Relaxed structures: SnGe9Si2

In SnGe9Si2, one Ge atom in 27 (site 4 of 9) was replaced by Ga, As or Bi. All runs used one cell of 36 atoms, in which the atoms and the lattice relaxed.

SnGe9Si2 (Cm), relaxed in r2SCAN (our DFT code):
{"group": "Cm", "cell": {"a": 13.372, "b": 4.031, "c": 11.428, "beta": 115.22}, "sites": [["Ge", "2a", 0.002, 0, 0.4977], ["Ge", "2a", 0.0037, 0.5, 0.1444], ["Ge", "2a", 0.1672, 0.5, 0.8282], ["Ge", "2a", 0.1765, 0, 0.9564], ["Ge", "2a", 0.3273, 0.5, 0.778], ["Ge", "2a", 0.3284, 0.5, 0.2954], ["Ge", "2a", 0.3291, 0, 0.6561], ["Ge", "2a", 0.3327, 0, 0.1727], ["Ge", "2a", 0.4993, 0, 0.6216], ["Si", "2a", 0.1655, 0, 0.4552], ["Si", "2a", 0.1679, 0.5, 0.3426], ["Sn", "2a", 0.0006, 0, 0.0016]]}

SnGe9Si2 (Cm), relaxed in PBEsol (our DFT code):
{"group": "Cm", "cell": {"a": 13.362, "b": 4.027, "c": 11.43, "beta": 115.17}, "sites": [["Ge", "2a", 0.002, 0, 0.4975], ["Ge", "2a", 0.0038, 0.5, 0.145], ["Ge", "2a", 0.1668, 0.5, 0.828], ["Ge", "2a", 0.1767, 0, 0.9566], ["Ge", "2a", 0.3272, 0.5, 0.7779], ["Ge", "2a", 0.3285, 0.5, 0.2957], ["Ge", "2a", 0.3291, 0, 0.6557], ["Ge", "2a", 0.3324, 0, 0.1728], ["Ge", "2a", 0.4993, 0, 0.6214], ["Si", "2a", 0.1655, 0, 0.455], ["Si", "2a", 0.1682, 0.5, 0.3429], ["Sn", "2a", 0.0006, 0, 0.0014]]}

SnGe9Si2 (Cm), relaxed in LDA (CP2K):
{"group": "Cm", "cell": {"a": 13.178, "b": 3.975, "c": 11.259, "beta": 115.19}, "sites": [["Ge", "2a", 0.0017, 0, 0.4979], ["Ge", "2a", 0.0034, 0.5, 0.1433], ["Ge", "2a", 0.167, 0.5, 0.8284], ["Ge", "2a", 0.1761, 0, 0.9565], ["Ge", "2a", 0.3274, 0.5, 0.7787], ["Ge", "2a", 0.3289, 0.5, 0.2951], ["Ge", "2a", 0.3295, 0, 0.6569], ["Ge", "2a", 0.3327, 0, 0.1723], ["Ge", "2a", 0.4993, 0, 0.6218], ["Si", "2a", 0.1656, 0, 0.4555], ["Si", "2a", 0.168, 0.5, 0.3422], ["Sn", "2a", 0.0006, 0, 0.0015]]}

Ga substituting for Ge (site 4 of 9) in SnGe9Si2 (Cm), 1 in 27, relaxed in r2SCAN (our DFT code):
36
Lattice="6.6874 -6.0215 -0.0199 6.6874 6.0215 -0.0199 -4.8944 0 10.3978" pbc="T T T"
Sn 6.701 -2.007 -0.012
Ge 6.024 -4.021 1.493
Ge 6.024 0.007 1.493
Ge 6.023 4.014 1.489
Ge 10.286 -2.007 1.763
Ge 3.594 0 1.781
Ge 10.282 2.007 1.762
Ge 2.939 -2.007 3.068
Ge 9.636 -0.002 3.053
Ge 2.949 2.009 3.073
Si 7.254 -0.011 3.539
Si 0.566 -2.007 3.561
Si 0.567 2.018 3.559
Si 6.671 -2.007 4.709
Si -0.005 0.009 4.73
Si 6.683 1.998 4.71
Ge 4.284 -2.007 5.154
Ge -2.392 -0.013 5.189
Ge 4.295 2.02 5.169
Ge 3.638 -4.018 6.446
Ge 3.638 0.003 6.446
Ge 3.614 4.014 6.448
Ga 7.88 -2.007 6.771
Ge 1.191 0.008 6.825
Ge 7.878 1.999 6.805
Ge 7.255 -0.025 8.032
Ge 0.581 -2.007 8.074
Ge 0.568 2.032 8.051
Ge -1.807 -2.007 8.59
Ge 4.882 0.017 8.591
Ge -1.806 1.99 8.611
Ge 4.38 -2.007 9.91
Ge -2.334 -0.011 9.938
Ge 4.353 2.018 9.918
Sn 8.462 0.004 10.342
Sn 1.774 2.004 10.362

Ga substituting for Ge (site 4 of 9) in SnGe9Si2 (Cm), 1 in 27, relaxed in PBEsol (our DFT code):
36
Lattice="6.678 -6.0205 -0.0198 6.678 6.0205 -0.0198 -4.8873 0 10.3818" pbc="T T T"
Sn 6.69 -2.007 -0.007
Ge 6.016 -4.022 1.491
Ge 6.016 0.008 1.491
Ge 6.015 4.014 1.487
Ge 10.269 -2.007 1.763
Ge 3.586 0 1.783
Ge 10.264 2.007 1.763
Ge 2.932 -2.007 3.066
Ge 9.621 -0.002 3.051
Ge 2.943 2.009 3.071
Si 7.245 -0.011 3.537
Si 0.564 -2.007 3.56
Si 0.567 2.018 3.557
Si 6.66 -2.007 4.698
Si -0.003 0.009 4.72
Si 6.675 1.998 4.7
Ge 4.28 -2.007 5.144
Ge -2.385 -0.013 5.18
Ge 4.293 2.02 5.16
Ge 3.635 -4.017 6.434
Ge 3.635 0.004 6.434
Ge 3.609 4.014 6.436
Ga 7.871 -2.007 6.754
Ge 1.191 0.008 6.813
Ge 7.869 1.999 6.794
Ge 7.248 -0.029 8.014
Ge 0.57 2.036 8.034
Ge 0.584 -2.007 8.062
Ge -1.805 -2.007 8.576
Ge 4.874 0.018 8.578
Ge -1.804 1.989 8.597
Ge 4.375 -2.007 9.895
Ge -2.332 -0.012 9.924
Ge 4.346 2.019 9.904
Sn 8.446 0.003 10.328
Sn 1.768 2.004 10.348

Ga substituting for Ge (site 4 of 9) in SnGe9Si2 (Cm), 1 in 27, relaxed in LDA (CP2K):
36
Lattice="6.5884 -5.9512 -0.016 6.5884 5.9512 -0.016 -4.8163 0 10.2257" pbc="T T T"
Sn 6.598 -1.984 -0.001
Ge 5.937 3.967 1.448
Ge 5.939 -3.974 1.455
Ge 5.939 0.007 1.455
Ge 10.138 -1.984 1.738
Ge 10.133 1.984 1.738
Ge 3.545 0 1.754
Ge 2.901 -1.984 3.015
Ge 9.502 -0.003 3.004
Ge 2.914 1.986 3.02
Si 0.56 -1.984 3.497
Si 7.152 -0.011 3.48
Si 0.563 1.995 3.496
Si 6.572 -1.984 4.637
Si 6.587 1.975 4.637
Si -0.001 0.009 4.653
Ge 4.217 -1.984 5.072
Ge -2.357 -0.011 5.104
Ge 4.232 1.995 5.088
Ge 3.587 -3.971 6.344
Ge 3.587 0.003 6.344
Ge 3.566 3.967 6.345
Ga 7.771 -1.984 6.675
Ge 1.178 0.006 6.724
Ge 7.766 1.977 6.708
Ge 0.579 -1.984 7.95
Ge 7.154 -0.023 7.909
Ge 0.565 2.007 7.925
Ge -1.776 -1.984 8.453
Ge 4.812 0.017 8.457
Ge -1.777 1.967 8.473
Ge 4.313 -1.984 9.752
Ge -2.303 -0.011 9.776
Ge 4.285 1.995 9.76
Sn 8.339 0.004 10.185
Sn 1.75 1.98 10.201

As substituting for Ge (site 4 of 9) in SnGe9Si2 (Cm), 1 in 27, relaxed in r2SCAN (our DFT code):
36
Lattice="6.6783 -6.1001 0.0044 6.6783 6.1001 0.0044 -4.8501 0 10.314" pbc="T T T"
Sn 6.673 -2.033 0.025
Sn 0.011 0.004 0.037
Sn 6.689 2.029 0.041
Ge 6.026 -4.056 1.506
Ge 6.026 -0.011 1.506
Ge 6.025 4.067 1.492
Ge 10.275 -2.033 1.793
Ge 3.601 -0.002 1.791
Ge 10.279 2.035 1.796
Ge 2.955 -2.033 3.046
Ge 9.627 0.001 3.044
Ge 2.949 2.032 3.039
Si 0.578 -2.033 3.539
Si 7.262 0.007 3.561
Si 0.584 2.026 3.556
Si 6.685 -2.033 4.678
Si 0.001 -0.01 4.681
Si 6.68 2.043 4.685
Ge 4.284 -6.086 5.126
Ge 4.295 -2.033 5.144
Ge 4.284 2.019 5.126
Ge 3.655 -4.063 6.407
Ge 3.655 -0.003 6.407
Ge 3.703 4.067 6.396
As 7.887 -2.033 6.788
Ge 1.211 -0.02 6.752
Ge 7.889 2.053 6.756
Ge 0.59 -2.033 8.022
Ge 7.27 0.058 8.042
Ge 0.592 1.975 8.037
Ge 4.88 -4.059 8.547
Ge 4.88 -0.007 8.547
Ge -1.794 -2.033 8.563
Ge 4.4 -2.033 9.87
Ge -2.267 0.006 9.865
Ge 4.411 2.027 9.869

As substituting for Ge (site 4 of 9) in SnGe9Si2 (Cm), 1 in 27, relaxed in PBEsol (our DFT code):
36
Lattice="6.6692 -6.0985 0.0056 6.6692 6.0985 0.0056 -4.8416 0 10.298" pbc="T T T"
Sn 6.662 -2.033 0.027
Sn 0.012 0.006 0.038
Sn 6.682 2.027 0.044
Ge 6.018 -4.053 1.509
Ge 6.018 -0.012 1.509
Ge 6.019 4.066 1.493
Ge 10.259 -2.033 1.796
Ge 3.593 -0.002 1.792
Ge 10.262 2.035 1.798
Ge 2.95 -2.033 3.044
Ge 9.612 0.002 3.041
Ge 2.942 2.031 3.035
Si 0.579 -2.033 3.539
Si 7.253 0.008 3.564
Si 0.584 2.025 3.558
Si 6.681 -2.033 4.672
Si 0.001 -0.011 4.67
Si 6.67 2.044 4.676
Ge 4.279 -6.083 5.117
Ge 4.294 -2.033 5.135
Ge 4.279 2.018 5.117
Ge 3.652 -4.061 6.394
Ge 3.652 -0.004 6.394
Ge 3.699 4.066 6.382
Ge 1.211 -0.02 6.738
Ge 7.88 2.053 6.744
As 7.88 -2.033 6.78
Ge 0.589 -2.033 8.008
Ge 7.265 0.056 8.029
Ge 0.596 1.976 8.024
Ge 4.873 -4.056 8.534
Ge -1.796 -2.033 8.549
Ge 4.873 -0.01 8.534
Ge -2.259 0.008 9.848
Ge 4.395 -2.033 9.857
Ge 4.41 2.024 9.854

As substituting for Ge (site 4 of 9) in SnGe9Si2 (Cm), 1 in 27, relaxed in LDA (CP2K):
36
Lattice="6.5765 -5.997 0.0031 6.5765 5.997 0.0031 -4.7781 0 10.1727" pbc="T T T"
Sn 6.568 -1.999 0.021
Sn 0.014 0.001 0.035
Sn 6.59 1.998 0.038
Ge 5.94 -3.988 1.471
Ge 5.94 -0.01 1.471
Ge 5.94 3.998 1.463
Ge 10.125 -1.999 1.761
Ge 3.553 -0.001 1.761
Ge 10.13 2 1.764
Ge 2.918 -1.999 2.997
Ge 9.49 0.002 2.994
Ge 2.913 1.997 2.991
Si 0.574 -1.999 3.49
Si 7.157 0.008 3.505
Si 0.581 1.991 3.501
Si 6.571 -1.999 4.605
Si -0.003 -0.009 4.62
Si 6.573 2.008 4.623
Ge 4.209 -5.983 5.054
Ge 4.216 -1.999 5.073
Ge 4.209 1.985 5.054
Ge 3.597 -3.996 6.32
Ge 3.597 -0.002 6.32
Ge 3.648 3.998 6.312
As 7.764 -1.999 6.701
Ge 1.193 -0.017 6.664
Ge 7.769 2.016 6.667
Ge 0.577 -1.999 7.918
Ge 7.154 0.059 7.944
Ge 0.578 1.94 7.941
Ge 4.798 -3.988 8.429
Ge -1.773 -1.999 8.45
Ge 4.798 -0.01 8.429
Ge 4.321 -1.999 9.736
Ge -2.237 0.008 9.731
Ge 4.339 1.991 9.734

Bi substituting for Ge (site 4 of 9) in SnGe9Si2 (Cm), 1 in 27, relaxed in r2SCAN (our DFT code):
36
Lattice="6.7315 -6.1191 -0.001 6.7315 6.1191 -0.001 -4.8971 0 10.3909" pbc="T T T"
Sn 6.753 -2.04 0.031
Sn -0.002 0.002 0.072
Sn 6.729 2.037 0.071
Ge 6.071 -4.069 1.505
Ge 6.071 -0.01 1.505
Ge 6.045 4.079 1.511
Ge 10.354 -2.04 1.796
Ge 3.628 -0.003 1.797
Ge 10.359 2.043 1.796
Ge 2.944 -2.04 3.052
Ge 9.706 -0.005 3.053
Ge 2.974 2.044 3.054
Si 7.32 0.004 3.543
Si 0.589 2.036 3.544
Si 0.566 -2.04 3.558
Si 6.627 -2.04 4.554
Si 0.016 0.01 4.698
Si 6.747 2.03 4.697
Ge -2.375 0.03 5.132
Ge 4.357 2.009 5.131
Ge 4.275 -2.04 5.152
Ge 3.684 -4.087 6.448
Ge 3.684 0.007 6.448
Ge 3.931 4.079 6.409
Ge 1.22 -0.04 6.792
Ge 7.952 2.079 6.791
Bi 7.964 -2.04 6.853
Ge 0.636 -2.04 8.091
Ge 7.26 0.208 8.2
Ge 0.529 1.832 8.201
Ge 4.873 -4.099 8.626
Ge -1.75 -2.04 8.637
Ge 4.873 0.02 8.626
Ge 4.437 -2.04 9.941
Ge -2.326 -0.015 9.947
Ge 4.405 2.055 9.946

Bi substituting for Ge (site 4 of 9) in SnGe9Si2 (Cm), 1 in 27, relaxed in PBEsol (our DFT code):
36
Lattice="6.722 -6.1128 -0.0014 6.722 6.1128 -0.0014 -4.8909 0 10.3765" pbc="T T T"
Sn 6.744 -2.038 0.032
Sn 0 0 0.076
Sn 6.722 2.037 0.075
Ge 6.063 -4.064 1.507
Ge 6.063 -0.011 1.507
Ge 6.036 4.075 1.516
Ge 10.336 -2.038 1.796
Ge 3.621 -0.004 1.795
Ge 10.343 2.041 1.794
Ge 2.936 -2.038 3.047
Ge 9.689 -0.004 3.048
Ge 2.967 2.041 3.049
Si 7.312 0.006 3.544
Si 0.59 2.032 3.545
Si 0.565 -2.038 3.561
Si 6.617 -2.038 4.545
Si 0.014 0.009 4.688
Si 6.736 2.028 4.687
Ge 4.269 -2.038 5.142
Ge -2.372 0.032 5.121
Ge 4.35 2.005 5.119
Ge 3.68 -4.082 6.435
Ge 3.68 0.006 6.435
Ge 3.928 4.075 6.396
Bi 7.954 -2.038 6.841
Ge 1.22 -0.04 6.777
Ge 7.942 2.078 6.775
Ge 0.636 -2.038 8.078
Ge 7.251 0.207 8.189
Ge 0.529 1.83 8.19
Ge 4.862 -4.092 8.612
Ge -1.75 -2.038 8.626
Ge 4.862 0.017 8.612
Ge 4.43 -2.038 9.927
Ge -2.322 -0.013 9.932
Ge 4.4 2.051 9.93

Bi substituting for Ge (site 4 of 9) in SnGe9Si2 (Cm), 1 in 27, relaxed in LDA (CP2K):
36
Lattice="6.6206 -6.0227 0.003 6.6206 6.0227 0.003 -4.8102 0 10.2358" pbc="T T T"
Sn 6.642 -2.008 0.031
Sn 0.001 -0.001 0.069
Sn 6.622 2.008 0.073
Ge 5.976 -4.006 1.472
Ge 5.976 -0.01 1.472
Ge 5.951 4.015 1.482
Ge 10.187 -2.008 1.775
Ge 3.572 -0.002 1.77
Ge 10.193 2.009 1.773
Ge 2.906 -2.008 3.005
Ge 9.557 -0.003 3.012
Ge 2.936 2.011 3.009
Si 0.562 -2.008 3.503
Si 7.207 0.008 3.488
Si 0.586 1.999 3.485
Si 6.519 -2.008 4.486
Si 0.019 0.009 4.632
Si 6.639 1.999 4.635
Ge 4.199 -2.008 5.083
Ge -2.341 0.033 5.059
Ge 4.279 1.975 5.062
Ge 3.869 4.015 6.321
Ge 3.626 -4.021 6.359
Ge 3.626 0.006 6.359
Ge 1.207 -0.038 6.698
Ge 7.827 2.046 6.701
Bi 7.832 -2.008 6.758
Ge 0.627 -2.008 7.979
Ge 7.145 0.204 8.096
Ge 0.525 1.804 8.093
Ge 4.789 -4.03 8.504
Ge -1.726 -2.008 8.516
Ge 4.789 0.015 8.504
Ge 4.366 -2.008 9.801
Ge -2.283 -0.012 9.803
Ge 4.338 2.019 9.806
